Monoclinic WMo4S5Se5 from first principles

The starting structure is that of MoS2 (R3m), with 1/2 of the S replaced by Se and 1/5 of the Mo replaced by W in one ordered arrangement.

Structure relaxed by r2SCAN+D3(BJ) in the program VASP. Also run on that structure: the hybrid HSE06+D3(BJ) (VASP).

Computing times, on virtual CPUs of a shared Intel Xeon server
Method | k-points | One run
r2SCAN+D3(BJ) (VASP) | 8×8×2 | not given
r2SCAN+D3(BJ) (GPAW) | 8×8×2 | 32 min on 8 CPUs
HSE06+D3(BJ) (VASP) | 4×4×1 | not given
One run is the wall time to compute the 15-atom cell from scratch, at fixed geometry with those k-points, plus any analysis of its bands, orbitals and charges, which differs between methods.

Spin-orbit coupling is left out of the properties listed below, though the crystal holds W. The formation energy's elemental references include the S8 molecule.

data_WMo4S5Se5
_symmetry_space_group_name_H-M 'Cm'
_symmetry_Int_Tables_number 8
_cell_length_a 15.783
_cell_length_b 3.239
_cell_length_c 11.286
_cell_angle_alpha 90
_cell_angle_beta 92.09
_cell_angle_gamma 90
loop_
_atom_site_label
_atom_site_fract_x
_atom_site_fract_y
_atom_site_fract_z
S1 0.6145 0 0.0183
S2 0.4525 0 0.8559
S3 0.8119 0 0.6118
S4 0.0159 0 0.2134
S5 0.8548 0 0.0507
Se1 0.4208 0 0.4196
Se2 0.2476 0 0.2411
Se3 0.6438 0 0.4434
Se4 0.2217 0 0.823
Se5 0.0447 0 0.6509
Mo1 0.001 0 0.0016
Mo2 0.1996 0 0.5987
Mo3 0.4031 0 0.196
Mo4 0.7992 0 0.399
W1 0.5989 0 0.8068

Property | Method and value
Band gap (eV) | r2SCAN+D3(BJ) gives 1.02, HSE06+D3(BJ) gives 1.45
Formation energy (eV/atom) | r2SCAN+D3(BJ) gives −0.878
Volume per atom (Å³) | r2SCAN+D3(BJ) gives 19.22
Harmonic-mean hole mass (m_e) | r2SCAN+D3(BJ) gives 0.81

In r2SCAN+D3(BJ) the gap is indirect; the conduction edge is mainly Mo d.

At 0 K, the machine-learned potential SevenNet-0+D3(BJ) finds no imaginary vibration in a supercell of 60 atoms.